Relaxed structures: Cd4SnTe5

In Cd4SnTe5, every Te atom was replaced by S or Se. Each began in the structure of Cd4SnTe5, and the atoms and the lattice relaxed within its symmetry.

Cd4SnTe5 (Imm2), relaxed in BEEF-vdW (VASP):
{"group": "Imm2", "cell": {"a": 4.739, "b": 24.61, "c": 6.751}, "sites": [["Cd", "4d", 0, 0.2057, 0.991], ["Cd", "4d", 0, 0.3938, 0.0014], ["Sn", "2a", 0, 0, 0.0004], ["Te", "2b", 0, 0.5, 0.7948], ["Te", "4d", 0, 0.1093, 0.746], ["Te", "4d", 0, 0.3005, 0.739]]}

Cd4SnTe5 (Imm2), relaxed in r2SCAN+D3(BJ) (our DFT code):
{"group": "Imm2", "cell": {"a": 4.61, "b": 24.284, "c": 6.53}, "sites": [["Cd", "4d", 0, 0.2074, 0.9911], ["Cd", "4d", 0, 0.3944, 0.0011], ["Sn", "2a", 0, 0, 0.9935], ["Te", "2b", 0, 0.5, 0.7972], ["Te", "4d", 0, 0.1114, 0.7476], ["Te", "4d", 0, 0.3013, 0.7398]]}

Cd4SnS5 (Imm2), relaxed in PBEsol (our DFT code):
{"group": "Imm2", "cell": {"a": 4.136, "b": 21.55, "c": 5.865}, "sites": [["Cd", "4d", 0, 0.206, 0.0052], ["Cd", "4d", 0, 0.3944, 0.9996], ["S", "2b", 0, 0.5, 0.204], ["S", "4d", 0, 0.1113, 0.2565], ["S", "4d", 0, 0.3006, 0.2582], ["Sn", "2a", 0, 0, 0.0072]]}

Cd4SnS5 (Imm2), relaxed in r2SCAN (our DFT code):
{"group": "Imm2", "cell": {"a": 4.165, "b": 21.843, "c": 5.901}, "sites": [["Cd", "4d", 0, 0.2062, 0.0062], ["Cd", "4d", 0, 0.3942, 0.9994], ["S", "2b", 0, 0.5, 0.2044], ["S", "4d", 0, 0.1116, 0.2557], ["S", "4d", 0, 0.3007, 0.2581], ["Sn", "2a", 0, 0, 0.007]]}

Cd4SnS5 (Imm2), relaxed in BEEF-vdW (VASP):
{"group": "Imm2", "cell": {"a": 4.244, "b": 22.026, "c": 6.03}, "sites": [["Cd", "4d", 0, 0.2053, 0.9932], ["Cd", "4d", 0, 0.3939, 0.0012], ["S", "2b", 0, 0.5, 0.7943], ["S", "4d", 0, 0.1101, 0.7437], ["S", "4d", 0, 0.3003, 0.7406], ["Sn", "2a", 0, 0, 0.9984]]}

Cd4SnS5 (Imm2), relaxed in r2SCAN+D3(BJ) (our DFT code):
{"group": "Imm2", "cell": {"a": 4.144, "b": 21.845, "c": 5.847}, "sites": [["Cd", "4d", 0, 0.2068, 0.0064], ["Cd", "4d", 0, 0.3943, 0.9997], ["S", "2b", 0, 0.5, 0.2033], ["S", "4d", 0, 0.1122, 0.2548], ["S", "4d", 0, 0.301, 0.2578], ["Sn", "2a", 0, 0, 0.0094]]}

Cd4SnSe5 (Imm2), relaxed in PBEsol (our DFT code):
{"group": "Imm2", "cell": {"a": 4.32, "b": 22.483, "c": 6.119}, "sites": [["Cd", "4d", 0, 0.2061, 0.9925], ["Cd", "4d", 0, 0.3942, 0.0009], ["Se", "2b", 0, 0.5, 0.7963], ["Se", "4d", 0, 0.1103, 0.7454], ["Se", "4d", 0, 0.3008, 0.7399], ["Sn", "2a", 0, 0, 0.9962]]}

Cd4SnSe5 (Imm2), relaxed in r2SCAN (our DFT code):
{"group": "Imm2", "cell": {"a": 4.347, "b": 22.762, "c": 6.16}, "sites": [["Cd", "4d", 0, 0.2063, 0.9917], ["Cd", "4d", 0, 0.394, 0.0011], ["Se", "2b", 0, 0.5, 0.7963], ["Se", "4d", 0, 0.1107, 0.7458], ["Se", "4d", 0, 0.3008, 0.7402], ["Sn", "2a", 0, 0, 0.9961]]}

Cd4SnSe5 (Imm2), relaxed in BEEF-vdW (VASP):
{"group": "Imm2", "cell": {"a": 4.443, "b": 23.047, "c": 6.31}, "sites": [["Cd", "4d", 0, 0.2053, 0.9913], ["Cd", "4d", 0, 0.3938, 0.0014], ["Se", "2b", 0, 0.5, 0.7942], ["Se", "4d", 0, 0.1092, 0.7456], ["Se", "4d", 0, 0.3004, 0.7394], ["Sn", "2a", 0, 0, 0.0005]]}

Cd4SnSe5 (Imm2), relaxed in r2SCAN+D3(BJ) (our DFT code):
{"group": "Imm2", "cell": {"a": 4.324, "b": 22.773, "c": 6.103}, "sites": [["Cd", "4d", 0, 0.2071, 0.9912], ["Cd", "4d", 0, 0.394, 0.0009], ["Se", "2b", 0, 0.5, 0.7987], ["Se", "4d", 0, 0.1116, 0.7465], ["Se", "4d", 0, 0.3012, 0.7399], ["Sn", "2a", 0, 0, 0.9942]]}
